Crystal record: Fe3Co2 (Fmmm)

The starting structure is that of Fe (Im-3m), with 2/5 of the Fe replaced by Co in one ordered arrangement. The last PBEsol run on this cell left a force of 0.07 eV/Å and a stress of 7.6 GPa, so it isn't at rest in the electronic state that this run found. That state may be a false one, with values that are far off.

The geometry is from PBEsol (Quantum ESPRESSO, 40 Ry cutoff) under symmetry constraints. Values from the machine-learned potential PET-OMat-S follow a separate relaxation.

Computing times, on virtual CPUs of a shared server
Method | k-points | One run
PBEsol (Quantum ESPRESSO) | 16×16×16 | 8.9 min on 16 CPUs
PET-OMat-S | n/a | under 1 s on 1 CPU
One run is the wall time to compute the 5-atom cell from scratch, at fixed geometry with those k-points, plus any analysis of its bands, orbitals and charges, which differs between methods.

The density of states is a broadened average over interpolated bands, and can be 20% or more from the value at the Fermi level itself. Bulk Fe3Co2 was computed with parallel spins. At its relaxed geometry under PBEsol, the lower of two antiparallel starts ends about 55 meV per magnetic atom higher, and no other order was tried.

The crystal is orthorhombic (Fmmm). Its primitive cell in fractional coordinates:
a, b, c = 2.43, 2.43, 9.979 Å; α, β, γ = 94.61°, 85.39°, 70.16°
Fe 0.3005 0.6995 0.399
Fe 0.6995 0.3005 0.601
Fe 0.5 0.5 0
Co 0.0997 0.9003 0.8006
Co 0.9003 0.0997 0.1994

Formation energy (eV/atom): PBEsol gives 0.169, PET-OMat-S gives −0.015
Spin moment per atom (μB): PBEsol gives 1.62
Volume per atom (Å³): PBEsol gives 10.98, PET-OMat-S gives 11.44
Bulk modulus (GPa): PET-OMat-S gives 168
Density of states at E_F (states/eV per atom): PBEsol gives 1.56

It has no band gap in PBEsol, and the states at the Fermi level are mainly Fe d and Co d. In VASP, PBEsol converged to another spin state.

At 0 K, PET-OMat-S finds no imaginary vibration in a supercell of 80 atoms. In PBEsol it is unstable against its elements.